Relaxed structures: MgCuO2

In MgCuO2, one Cu atom in 8 (site 2 of 2) was replaced by Ga, Ag or In. All runs used one cell of 32 atoms, in which the atoms and the lattice relaxed.

MgCuO2 (P21/m), relaxed in PBEsol (VASP):
{"group": "P2_1/m", "cell": {"a": 7.455, "b": 2.866, "c": 7.475, "beta": 97.32}, "sites": [["Cu", "2e", 0.057, 0.75, 0.1878], ["Cu", "2e", 0.2141, 0.25, 0.5985], ["Mg", "2e", 0.3244, 0.75, 0.9556], ["Mg", "2e", 0.4323, 0.25, 0.3164], ["O", "2e", 0.1009, 0.75, 0.7358], ["O", "2e", 0.2068, 0.25, 0.1122], ["O", "2e", 0.3335, 0.75, 0.4822], ["O", "2e", 0.4588, 0.25, 0.8321]]}

Ga substituting for Cu (site 2 of 2) in MgCuO2 (P21/m), 1 in 8, relaxed in r2SCAN (VASP):
32
Lattice="5.7443 0.0007 0.0145 0.0006 -7.4315 0.117 2.8908 0.9784 -7.4248" pbc="T T T"
O 3.566 -5.181 -7.124
O 6.455 -5.18 -7.117
Mg 3.605 -1.35 -6.951
Mg 6.414 -1.35 -6.944
O 5.008 -2.66 -6.246
O 7.88 -2.626 -6.233
Mg 5.008 -6.194 -6.114
Mg 7.88 -6.158 -6.033
O 3.561 -0.003 -5.381
O 6.45 -0.003 -5.374
Cu 3.556 -3.615 -5.298
Cu 6.456 -3.615 -5.291
O 2.131 -4.748 -4.443
O 5.003 -4.726 -4.432
Cu 2.13 -0.82 -4.262
Cu 5.002 -0.73 -4.227
Cu 3.579 -5.518 -3.286
Cu 6.422 -5.518 -3.278
O 3.631 -1.533 -3.035
O 6.368 -1.532 -3.028
O 2.126 -6.246 -2.174
Cu 2.126 -2.645 -2.237
O 4.998 -6.272 -2.15
Ga 4.997 -2.532 -2.017
Mg 0.714 -0.046 -1.417
Mg 3.532 -0.045 -1.41
O 0.644 -3.641 -1.317
O 3.602 -3.641 -1.309
Mg 4.994 -4.969 -0.484
Mg 2.121 -4.93 -0.515
O 4.993 -1.249 -0.541
O 2.121 -1.136 -0.417

Ga substituting for Cu (site 2 of 2) in MgCuO2 (P21/m), 1 in 8, relaxed in PBEsol (VASP):
32
Lattice="5.7506 0.0007 0.0145 0.0007 -7.4657 0.076 2.8939 0.9419 -7.419" pbc="T T T"
O 3.57 -5.251 -7.16
O 6.462 -5.251 -7.152
Mg 3.608 -1.402 -6.948
Mg 6.422 -1.402 -6.941
O 5.013 -2.73 -6.262
O 7.889 -2.698 -6.245
Mg 5.013 -6.258 -6.139
Mg 7.889 -6.221 -6.058
O 3.56 -0.056 -5.375
O 6.461 -0.055 -5.367
Cu 3.564 -3.683 -5.333
Cu 6.458 -3.683 -5.326
O 2.134 -4.805 -4.479
O 5.009 -4.795 -4.471
Cu 2.133 -0.852 -4.258
Cu 5.008 -0.749 -4.228
Cu 3.578 -5.557 -3.32
Cu 6.434 -5.557 -3.312
O 3.631 -1.532 -3.038
O 6.379 -1.531 -3.031
O 2.128 -6.264 -2.211
O 5.003 -6.286 -2.191
Cu 2.128 -2.641 -2.227
Ga 5.003 -2.544 -2.027
Mg 0.714 -0.051 -1.423
Mg 3.537 -0.051 -1.416
O 0.649 -3.647 -1.337
O 3.603 -3.647 -1.329
Mg 2.124 -4.953 -0.55
Mg 4.999 -4.992 -0.517
O 4.999 -1.258 -0.546
O 2.123 -1.141 -0.415

Ag substituting for Cu (site 2 of 2) in MgCuO2 (P21/m), 1 in 8, relaxed in r2SCAN (VASP):
32
Lattice="5.7448 0.0007 0.0145 0.0009 -7.5148 -0.0029 2.8911 0.8683 -7.4476" pbc="T T T"
O 3.573 -5.311 -7.22
O 6.45 -5.311 -7.213
Mg 3.555 -1.479 -7.077
Mg 6.466 -1.478 -7.069
Mg 5.009 -6.389 -6.252
Mg 7.881 -6.373 -6.278
O 7.881 -2.801 -6.282
O 5.008 -2.782 -6.219
Cu 3.571 -3.811 -5.429
Cu 6.441 -3.811 -5.422
O 3.537 -0.142 -5.34
O 6.474 -0.142 -5.333
O 2.132 -4.962 -4.608
O 5.004 -5.013 -4.603
Cu 5.003 -0.82 -4.175
Cu 2.131 -0.744 -4.248
Cu 3.529 -5.667 -3.393
Cu 6.474 -5.666 -3.386
O 3.399 -1.407 -3.059
O 6.601 -1.407 -3.051
Ag 5 -3.192 -2.954
O 4.999 -6.304 -2.272
O 2.126 -6.311 -2.222
Cu 2.125 -2.625 -2.141
Mg 0.679 -0.081 -1.368
Mg 3.567 -0.081 -1.361
O 0.773 -3.656 -1.254
O 3.473 -3.655 -1.247
Mg 2.122 -4.984 -0.574
Mg 4.994 -4.927 -0.593
O 4.993 -1.091 -0.366
O 2.121 -1.104 -0.336

Ag substituting for Cu (site 2 of 2) in MgCuO2 (P21/m), 1 in 8, relaxed in PBEsol (VASP):
32
Lattice="5.7511 0.0007 0.0145 0.0009 -7.5365 -0.0152 2.8942 0.8586 -7.42" pbc="T T T"
O 3.576 -5.337 -7.205
O 6.457 -5.337 -7.198
Mg 3.559 -1.494 -7.047
Mg 6.473 -1.494 -7.04
Mg 7.89 -6.397 -6.254
O 7.889 -2.831 -6.263
Mg 5.014 -6.413 -6.229
O 5.014 -2.823 -6.214
Cu 3.574 -3.833 -5.414
Cu 6.45 -3.833 -5.407
O 3.551 -0.165 -5.315
O 6.472 -0.165 -5.307
O 2.134 -4.986 -4.597
O 5.01 -5.03 -4.589
Cu 5.008 -0.842 -4.155
Cu 2.133 -0.75 -4.232
Cu 3.537 -5.677 -3.388
Cu 6.477 -5.677 -3.381
O 3.406 -1.423 -3.051
Ag 5.005 -3.212 -2.952
O 6.605 -1.422 -3.043
O 5.004 -6.316 -2.279
O 2.128 -6.321 -2.233
Cu 2.128 -2.634 -2.145
Mg 0.68 -0.087 -1.372
Mg 3.571 -0.087 -1.364
O 0.767 -3.655 -1.267
O 3.484 -3.654 -1.26
Mg 2.124 -4.993 -0.584
Mg 5 -4.941 -0.604
O 4.999 -1.091 -0.358
O 2.123 -1.105 -0.331

In substituting for Cu (site 2 of 2) in MgCuO2 (P21/m), 1 in 8, relaxed in r2SCAN (VASP):
32
Lattice="5.7923 0.0007 0.0146 0.0002 -7.4517 0.2469 2.9147 1.1085 -7.3804" pbc="T T T"
O 3.604 -5.077 -6.935
O 6.499 -5.077 -6.928
Mg 3.615 -1.247 -6.922
Mg 6.487 -1.246 -6.915
O 5.049 -2.525 -6.07
O 7.945 -2.515 -6.134
Mg 5.049 -6.136 -6.002
Mg 7.945 -6.078 -5.915
O 3.584 0.145 -5.329
O 6.51 0.146 -5.322
Cu 3.562 -3.472 -5.152
Cu 6.532 -3.472 -5.145
O 2.149 -4.622 -4.279
Cu 2.148 -0.667 -4.251
Cu 5.044 -0.576 -4.188
O 5.044 -4.388 -4.044
Cu 3.549 -5.475 -3.117
Cu 6.535 -5.475 -3.11
O 3.552 -1.433 -3.075
O 6.531 -1.433 -3.067
In 5.04 -2.806 -2.356
Cu 2.143 -2.619 -2.132
O 2.143 -6.311 -2.032
O 5.039 -6.267 -2.048
Mg 0.698 -0.078 -1.422
Mg 3.584 -0.077 -1.415
O 0.725 -3.719 -1.185
O 3.556 -3.719 -1.178
O 5.035 -1.239 -0.516
Mg 2.139 -4.972 -0.379
Mg 5.035 -5 -0.353
O 2.138 -1.155 -0.401

In substituting for Cu (site 2 of 2) in MgCuO2 (P21/m), 1 in 8, relaxed in PBEsol (VASP):
32
Lattice="5.7961 0.0007 0.0146 0.0003 -7.4761 0.2199 2.9166 1.0861 -7.3606" pbc="T T T"
O 3.606 -5.121 -6.943
O 6.504 -5.12 -6.935
Mg 3.615 -1.276 -6.907
Mg 6.494 -1.276 -6.899
O 5.052 -2.574 -6.06
O 7.951 -2.563 -6.125
Mg 5.053 -6.169 -5.992
Mg 7.951 -6.118 -5.914
O 3.586 0.111 -5.308
O 6.514 0.111 -5.3
Cu 3.566 -3.517 -5.159
Cu 6.535 -3.517 -5.152
O 2.15 -4.661 -4.288
Cu 2.15 -0.684 -4.244
Cu 5.047 -0.589 -4.176
O 5.048 -4.434 -4.062
Cu 3.554 -5.501 -3.13
Cu 6.537 -5.5 -3.122
O 3.545 -1.438 -3.071
O 6.545 -1.438 -3.063
In 5.043 -2.831 -2.393
O 2.145 -6.325 -2.056
O 5.043 -6.276 -2.074
Cu 2.144 -2.621 -2.124
Mg 0.697 -0.086 -1.422
Mg 3.588 -0.085 -1.415
O 0.728 -3.718 -1.201
O 3.557 -3.718 -1.193
O 5.038 -1.241 -0.514
Mg 2.14 -4.989 -0.403
Mg 5.038 -5.014 -0.374
O 2.14 -1.157 -0.395
